Relaxed structures: Ga4Al2P3As3

In Ga4Al2P3As3, one Ga atom in 16 (site 1 of 2) was replaced by Si, In or Sn. All runs used one cell of 48 atoms, in which the atoms and the lattice relaxed.

Ga4Al2P3As3 (P-4m2), relaxed in r2SCAN:
{"group": "P-4m2", "cell": {"a": 3.937, "c": 16.674}, "sites": [["Al", "2g", 0, 0.5, 0.2473], ["As", "1a", 0, 0, 0], ["As", "2e", 0, 0, 0.3334], ["Ga", "2g", 0, 0.5, 0.5803], ["Ga", "2g", 0, 0.5, 0.914], ["P", "1c", 0.5, 0.5, 0.5], ["P", "2f", 0.5, 0.5, 0.1668]]}

Ga4Al2P3As3 (P-4m2), relaxed in PBEsol:
{"group": "P-4m2", "cell": {"a": 3.932, "c": 16.64}, "sites": [["Al", "2g", 0, 0.5, 0.7528], ["As", "1b", 0.5, 0.5, 0], ["As", "2f", 0.5, 0.5, 0.3336], ["Ga", "2g", 0, 0.5, 0.0861], ["Ga", "2g", 0, 0.5, 0.4199], ["P", "1d", 0, 0, 0.5], ["P", "2e", 0, 0, 0.1666]]}

Ga4Al2P3As3 (P-4m2), relaxed in PBEsol0+SOC:
{"group": "P-4m2", "cell": {"a": 3.909, "c": 16.586}, "sites": [["Al", "2g", 0, 0.5, 0.2473], ["As", "1a", 0, 0, 0], ["As", "2e", 0, 0, 0.3337], ["Ga", "2g", 0, 0.5, 0.5802], ["Ga", "2g", 0, 0.5, 0.9141], ["P", "1c", 0.5, 0.5, 0.5], ["P", "2f", 0.5, 0.5, 0.1665]]}

Ga4Al2P3As3 (P-4m2), relaxed in HSE06:
{"group": "P-4m2", "cell": {"a": 3.942, "c": 16.723}, "sites": [["Al", "2g", 0, 0.5, 0.2472], ["As", "1a", 0, 0, 0], ["As", "2e", 0, 0, 0.3332], ["Ga", "2g", 0, 0.5, 0.5804], ["Ga", "2g", 0, 0.5, 0.9138], ["P", "1c", 0.5, 0.5, 0.5], ["P", "2f", 0.5, 0.5, 0.167]]}

Si substituting for Ga (site 1 of 2) in Ga4Al2P3As3 (P-4m2), 1 in 16, relaxed in r2SCAN:
48
Lattice="0 7.8683 0 -7.9212 0 0 3.9606 3.9342 16.5387" pbc="T T T"
Ga -5.95 3.957 1.403
Ga -1.972 3.957 1.403
Ga -5.95 7.846 1.403
Ga -1.972 7.846 1.403
P -5.923 1.967 2.718
P -1.999 1.967 2.718
P -5.939 5.901 2.761
P -1.983 5.901 2.761
Al 0 1.967 4.047
Al -3.961 1.967 4.073
Al -3.961 5.901 4.091
Al 0 5.901 4.089
As -3.961 3.93 5.514
As 0 3.925 5.509
As -3.961 7.873 5.514
As 0 7.877 5.509
Ga -5.939 3.934 6.944
Ga -1.982 3.934 6.944
Ga -5.939 7.868 6.944
Ga -1.982 7.868 6.944
P -5.934 5.901 8.287
P -1.987 5.901 8.287
P -5.937 9.835 8.279
P -1.984 9.835 8.279
Ga -3.961 5.901 9.638
Ga 0 5.901 9.598
Ga -3.961 9.835 9.605
Ga 0 9.835 9.595
As 0 3.931 11.034
As 0 7.871 11.034
As -3.961 3.912 11.072
As -3.961 7.891 11.072
Al -1.962 3.926 12.471
Al 1.962 3.926 12.471
Al -1.962 7.877 12.471
Al 1.962 7.877 12.471
P -1.987 5.901 13.782
P 1.987 5.901 13.782
P -1.934 9.835 13.852
P 1.934 9.835 13.852
Ga -3.961 5.901 15.119
Ga 0 5.901 15.072
Ga -3.961 9.835 15.088
Si 0 9.835 15.068
As -3.961 7.878 16.53
As 0 7.911 16.487
As -3.961 11.793 16.53
As 0 11.76 16.487

Si substituting for Ga (site 1 of 2) in Ga4Al2P3As3 (P-4m2), 1 in 16, relaxed in PBEsol:
48
Lattice="0 7.856 0 -7.9091 0 0 3.9545 3.928 16.5084" pbc="T T T"
Ga -5.94 3.951 1.403
Ga -1.969 3.951 1.403
Ga -5.94 7.832 1.403
Ga -1.969 7.832 1.403
P -5.913 1.964 2.71
P -1.996 1.964 2.71
P -5.93 5.892 2.755
P -1.979 5.892 2.755
Al 0 1.964 4.034
Al -3.955 1.964 4.063
Al -3.955 5.892 4.082
Al 0 5.892 4.081
As -3.955 3.923 5.507
As 0 3.917 5.502
As -3.955 7.861 5.507
As 0 7.867 5.502
Ga -5.93 3.929 6.934
Ga -1.979 3.929 6.934
Ga -5.93 7.855 6.934
Ga -1.979 7.855 6.934
P -5.923 5.892 8.272
P -1.986 5.892 8.272
P -5.928 9.82 8.263
P -1.981 9.82 8.263
Ga -3.955 5.892 9.619
Ga 0 5.892 9.574
Ga -3.955 9.82 9.582
Ga 0 9.82 9.571
As -3.955 3.904 11.049
As 0 3.925 11.008
As -3.955 7.88 11.049
As 0 7.859 11.008
Al -1.957 3.919 12.448
Al 1.957 3.919 12.448
Al -1.957 7.865 12.448
Al 1.957 7.865 12.448
P -1.985 5.892 13.759
P 1.985 5.892 13.759
P -1.932 9.82 13.828
P 1.932 9.82 13.828
Ga 0 5.892 15.039
Si 0 9.82 15.044
Ga -3.955 5.892 15.089
Ga -3.955 9.82 15.065
As -3.955 7.864 16.501
As 0 7.896 16.46
As 0 11.744 16.46
As -3.955 11.776 16.501

Si substituting for Ga (site 1 of 2) in Ga4Al2P3As3 (P-4m2), 1 in 16, relaxed in HSE06:
48
Lattice="0 7.8871 0 -7.9109 0 0 3.9554 3.9435 16.6018" pbc="T T T"
Ga -5.94 3.966 1.413
Ga -1.971 3.966 1.413
Ga -5.94 7.865 1.413
Ga -1.971 7.865 1.413
P -5.914 1.972 2.731
P -1.997 1.972 2.731
P -5.93 5.915 2.771
P -1.98 5.915 2.771
Al -3.955 1.972 4.09
Al 0 1.972 4.063
Al -3.955 5.915 4.105
Al 0 5.915 4.103
As -3.955 3.94 5.529
As 0 3.935 5.524
As -3.955 7.891 5.529
As 0 7.895 5.524
Ga -5.931 3.944 6.97
Ga -1.979 3.944 6.97
Ga -5.931 7.886 6.97
Ga -1.979 7.886 6.97
P -5.925 5.915 8.317
P -1.986 5.915 8.317
P -5.93 9.859 8.307
P -1.981 9.859 8.307
Ga 0 5.915 9.634
Ga -3.955 9.859 9.645
Ga 0 9.859 9.632
Ga -3.955 5.915 9.682
As -3.955 3.919 11.119
As 0 3.941 11.074
As -3.955 7.912 11.119
As 0 7.889 11.074
Al -1.955 3.937 12.523
Al 1.955 3.937 12.523
Al -1.955 7.894 12.523
Al 1.955 7.894 12.523
P -1.983 5.915 13.83
P 1.983 5.915 13.83
P -1.921 9.859 13.901
P 1.921 9.859 13.901
Ga 0 5.915 15.129
Si 0 9.859 15.142
Ga -3.955 5.915 15.17
Ga -3.955 9.859 15.158
As 0 7.929 16.544
As 0 11.788 16.544
As -3.955 7.892 16.592
As -3.955 11.825 16.592

In substituting for Ga (site 1 of 2) in Ga4Al2P3As3 (P-4m2), 1 in 16, relaxed in r2SCAN:
48
Lattice="0 7.9 0 -7.9025 0 0 3.9513 3.95 16.7266" pbc="T T T"
As 0 3.952 0.002
As 0 7.898 0.002
As -3.951 0.087 0.089
As -3.951 3.863 0.089
Ga -5.947 3.934 1.472
Ga -1.956 3.934 1.472
Ga -5.947 7.916 1.472
Ga -1.956 7.916 1.472
P -5.946 1.975 2.833
P -1.956 1.975 2.833
P -5.93 5.925 2.8
P -1.973 5.925 2.8
Al -3.951 5.925 4.142
Al 0 5.925 4.146
Al -3.951 1.975 4.15
Al 0 1.975 4.179
As -3.951 3.952 5.582
As 0 3.956 5.589
As -3.951 7.898 5.582
As 0 7.894 5.589
Ga -5.928 3.95 7.02
Ga -1.974 3.95 7.02
Ga -5.928 7.9 7.02
Ga -1.974 7.9 7.02
P -1.968 5.925 8.35
P 1.968 5.925 8.35
P -1.974 1.975 8.361
P 1.974 1.975 8.361
Ga -3.951 5.925 9.658
Ga 0 5.925 9.7
Ga -3.951 9.875 9.697
Ga 0 9.875 9.703
As -3.951 3.974 11.105
As 0 3.952 11.146
As -3.951 7.876 11.105
As 0 7.898 11.146
Al -1.996 3.97 12.556
Al 1.996 3.97 12.556
Al -1.996 7.88 12.556
Al 1.996 7.88 12.556
P -2.076 9.875 13.842
P 2.076 9.875 13.842
P -1.976 5.925 13.937
P 1.976 5.925 13.937
Ga -3.951 5.925 15.29
Ga 0 5.925 15.295
Ga -3.951 9.875 15.28
In 0 9.875 15.279

In substituting for Ga (site 1 of 2) in Ga4Al2P3As3 (P-4m2), 1 in 16, relaxed in PBEsol:
48
Lattice="0 7.8884 0 -7.891 0 0 3.9455 3.9442 16.6897" pbc="T T T"
As 0 3.946 0.003
As 0 7.887 0.003
As -3.945 0.086 0.087
As -3.945 3.859 0.087
Ga -5.939 3.929 1.47
Ga -1.952 3.929 1.47
Ga -5.939 7.904 1.47
Ga -1.952 7.904 1.47
P -5.937 1.972 2.823
P -1.954 1.972 2.823
P -5.921 5.916 2.79
P -1.97 5.916 2.79
Al -3.945 1.972 4.137
Al -3.945 5.916 4.131
Al 0 5.916 4.134
Al 0 1.972 4.168
As -3.945 3.945 5.572
As 0 3.951 5.579
As -3.945 7.887 5.572
As 0 7.882 5.579
Ga -5.919 3.943 7.008
Ga -1.972 3.943 7.008
Ga -5.919 7.889 7.008
Ga -1.972 7.889 7.008
P -1.972 1.972 8.343
P 1.972 1.972 8.343
P -1.965 5.916 8.331
P 1.965 5.916 8.331
Ga -3.945 5.916 9.632
Ga 0 5.916 9.677
Ga -3.945 9.86 9.675
Ga 0 9.86 9.68
As 0 3.946 11.119
As -3.945 3.968 11.077
As -3.945 7.864 11.077
As 0 7.887 11.119
Al -1.993 3.966 12.531
Al 1.993 3.966 12.531
Al -1.993 7.867 12.531
Al 1.993 7.867 12.531
P -2.073 9.86 13.814
P 2.073 9.86 13.814
P -1.973 5.916 13.91
P 1.973 5.916 13.91
Ga -3.945 9.86 15.248
In 0 9.86 15.241
Ga -3.945 5.916 15.256
Ga 0 5.916 15.26

In substituting for Ga (site 1 of 2) in Ga4Al2P3As3 (P-4m2), 1 in 16, relaxed in PBEsol0+SOC:
48
Lattice="0 7.8425 0 -7.8449 0 0 3.9225 3.9213 16.6337" pbc="T T T"
As 0 3.922 0.003
As 0 7.841 0.003
As -3.922 0.083 0.084
As -3.922 3.838 0.084
Ga -5.903 3.906 1.461
Ga -1.942 3.906 1.461
Ga -5.903 7.858 1.461
Ga -1.942 7.858 1.461
P -5.902 1.961 2.811
P -1.943 1.961 2.811
P -5.886 5.882 2.779
P -1.958 5.882 2.779
Al -3.922 1.961 4.125
Al -3.922 5.882 4.118
Al 0 5.882 4.122
Al 0 1.961 4.155
As -3.922 3.923 5.555
As 0 3.928 5.562
As -3.922 7.841 5.555
As 0 7.836 5.562
Ga -5.885 3.921 6.982
Ga -1.96 3.921 6.982
Ga -5.885 7.843 6.982
Ga -1.96 7.843 6.982
P -1.96 1.961 8.315
P 1.96 1.961 8.315
P -1.954 5.882 8.304
P 1.954 5.882 8.304
Ga -3.922 5.882 9.604
Ga 0 5.882 9.647
Ga -3.922 9.803 9.644
Ga 0 9.803 9.649
As -3.922 3.944 11.04
As -3.922 7.819 11.04
As 0 3.923 11.08
As 0 7.841 11.08
Al -1.981 3.941 12.489
Al 1.981 3.941 12.489
Al -1.981 7.822 12.489
Al 1.981 7.822 12.489
P -2.058 9.803 13.773
P 2.058 9.803 13.773
P -1.961 5.882 13.865
P 1.961 5.882 13.865
Ga -3.922 5.882 15.208
Ga 0 5.882 15.211
Ga -3.922 9.803 15.2
In 0 9.803 15.194

In substituting for Ga (site 1 of 2) in Ga4Al2P3As3 (P-4m2), 1 in 16, relaxed in HSE06:
48
Lattice="0 7.9081 0 -7.9107 0 0 3.9554 3.9541 16.773" pbc="T T T"
As 0 3.955 0.002
As 0 7.907 0.002
As -3.955 0.084 0.085
As -3.955 3.87 0.085
Ga -5.952 3.938 1.477
Ga -1.958 3.938 1.477
Ga -5.952 7.924 1.477
Ga -1.958 7.924 1.477
P -5.952 1.977 2.842
P -1.959 1.977 2.842
P -5.936 5.931 2.81
P -1.975 5.931 2.81
Al -3.955 1.977 4.159
Al 0 1.977 4.187
Al -3.955 5.931 4.152
Al 0 5.931 4.156
As -3.955 3.956 5.594
As 0 3.96 5.601
As -3.955 7.907 5.594
As 0 7.902 5.601
Ga -5.934 3.954 7.038
Ga -1.977 3.954 7.038
Ga -5.934 7.908 7.038
Ga -1.977 7.908 7.038
P -1.976 1.977 8.384
P 1.976 1.977 8.384
P -1.971 5.931 8.374
P 1.971 5.931 8.374
Ga -3.955 5.931 9.689
Ga 0 5.931 9.73
Ga -3.955 9.885 9.726
Ga 0 9.885 9.732
As -3.955 3.977 11.141
As -3.955 7.886 11.141
As 0 3.956 11.18
As 0 7.907 11.18
Al -1.997 3.973 12.594
Al 1.997 3.973 12.594
Al -1.997 7.889 12.594
Al 1.997 7.889 12.594
P -2.074 9.885 13.882
P 2.074 9.885 13.882
P -1.978 5.931 13.972
P 1.978 5.931 13.972
Ga -3.955 5.931 15.331
Ga 0 5.931 15.334
Ga -3.955 9.885 15.321
In 0 9.885 15.319

Sn substituting for Ga (site 1 of 2) in Ga4Al2P3As3 (P-4m2), 1 in 16, relaxed in r2SCAN:
48
Lattice="0 7.8858 0 -7.9378 0 0 3.9689 3.9429 16.7159" pbc="T T T"
As 0 0.012 0.022
As 0 3.931 0.022
As -3.969 0.08 0.083
As -3.969 3.862 0.083
Ga -5.977 3.935 1.485
Ga -1.961 3.935 1.485
Ga -5.977 7.894 1.485
Ga -1.961 7.894 1.485
P -5.962 1.971 2.826
P -1.976 1.971 2.826
P -5.954 5.914 2.809
P -1.984 5.914 2.809
Al -3.969 5.914 4.149
Al 0 5.914 4.145
Al -3.969 1.971 4.152
Al 0 1.971 4.158
As -3.969 3.944 5.59
As 0 3.944 5.581
As -3.969 7.885 5.59
As 0 7.885 5.581
Ga -5.961 3.942 7.018
Ga -1.977 3.942 7.018
Ga -5.961 7.886 7.018
Ga -1.977 7.886 7.018
P -1.966 5.914 8.347
P 1.966 5.914 8.347
P -1.979 1.971 8.36
P 1.979 1.971 8.36
Ga -3.969 5.914 9.626
Ga 0 5.914 9.705
Ga -3.969 9.857 9.678
Ga 0 9.857 9.698
As -3.969 3.97 11.083
As -3.969 7.858 11.083
As 0 3.937 11.161
As 0 7.891 11.161
Al -2.023 3.971 12.542
Al 2.023 3.971 12.542
Al -2.023 7.858 12.542
Al 2.023 7.858 12.542
P -2.183 9.857 13.826
P 2.183 9.857 13.826
P -1.994 5.914 13.93
P 1.994 5.914 13.93
Ga 0 5.914 15.249
Sn 0 9.857 15.166
Ga -3.969 5.914 15.275
Ga -3.969 9.857 15.329

Sn substituting for Ga (site 1 of 2) in Ga4Al2P3As3 (P-4m2), 1 in 16, relaxed in PBEsol:
48
Lattice="0 7.8972 0 -7.9043 0 0 3.9521 3.9486 16.6776" pbc="T T T"
As 0 0.008 0.004
As 0 3.941 0.004
As -3.952 0.13 0.098
As -3.952 3.819 0.098
Ga -5.965 3.937 1.487
Ga -1.939 3.937 1.487
Ga -5.965 7.909 1.487
Ga -1.939 7.909 1.487
P -5.944 1.974 2.82
P -1.96 1.974 2.82
P -5.929 5.923 2.792
P -1.976 5.923 2.792
Al -3.952 1.974 4.137
Al -3.952 5.923 4.134
Al 0 5.923 4.133
Al 0 1.974 4.164
As -3.952 3.949 5.57
As 0 3.955 5.574
As -3.952 7.896 5.57
As 0 7.891 5.574
Ga -5.93 3.95 7.005
Ga -1.974 3.95 7.005
Ga -5.93 7.896 7.005
Ga -1.974 7.896 7.005
P -1.975 1.974 8.334
P 1.975 1.974 8.334
P -1.969 5.923 8.328
P 1.969 5.923 8.328
Ga -3.952 5.923 9.628
Ga 0 5.923 9.662
Ga -3.952 9.871 9.655
Ga 0 9.871 9.661
As 0 3.947 11.108
As -3.952 3.962 11.073
As -3.952 7.883 11.073
As 0 7.899 11.108
Al -1.994 3.978 12.514
Al 1.994 3.978 12.514
Al -1.994 7.868 12.514
Al 1.994 7.868 12.514
P -2.103 9.871 13.801
P 2.103 9.871 13.801
P -1.988 5.923 13.89
P 1.988 5.923 13.89
Ga -3.952 5.923 15.235
Ga 0 5.923 15.184
Sn 0 9.871 15.237
Ga -3.952 9.871 15.267

Sn substituting for Ga (site 1 of 2) in Ga4Al2P3As3 (P-4m2), 1 in 16, relaxed in HSE06:
48
Lattice="0 7.9032 0 -7.935 0 0 3.9675 3.9516 16.7761" pbc="T T T"
As 0 0.009 0.018
As 0 3.942 0.018
As -3.967 0.088 0.084
As -3.967 3.864 0.084
Ga -5.976 3.94 1.491
Ga -1.959 3.94 1.491
Ga -5.976 7.914 1.491
Ga -1.959 7.914 1.491
P -5.963 1.976 2.844
P -1.972 1.976 2.844
P -5.951 5.927 2.819
P -1.984 5.927 2.819
Al -3.967 1.976 4.167
Al 0 1.976 4.181
Al -3.967 5.927 4.163
Al 0 5.927 4.16
As -3.967 3.952 5.604
As 0 3.954 5.599
As -3.967 7.903 5.604
As 0 7.901 5.599
Ga -5.958 3.952 7.042
Ga -1.977 3.952 7.042
Ga -5.958 7.903 7.042
Ga -1.977 7.903 7.042
P -1.979 1.976 8.388
P 1.979 1.976 8.388
P -1.968 5.927 8.376
P 1.968 5.927 8.376
Ga -3.967 5.927 9.665
Ga 0 5.927 9.74
Ga -3.967 9.879 9.719
Ga 0 9.879 9.735
As -3.967 3.979 11.128
As -3.967 7.876 11.128
As 0 3.948 11.199
As 0 7.907 11.199
Al -2.02 3.977 12.588
Al 2.02 3.977 12.588
Al -2.02 7.878 12.588
Al 2.02 7.878 12.588
P -2.167 9.879 13.87
P 2.167 9.879 13.87
P -1.993 5.927 13.974
P 1.993 5.927 13.974
Sn 0 9.879 15.244
Ga -3.967 5.927 15.333
Ga 0 5.927 15.304
Ga -3.967 9.879 15.373
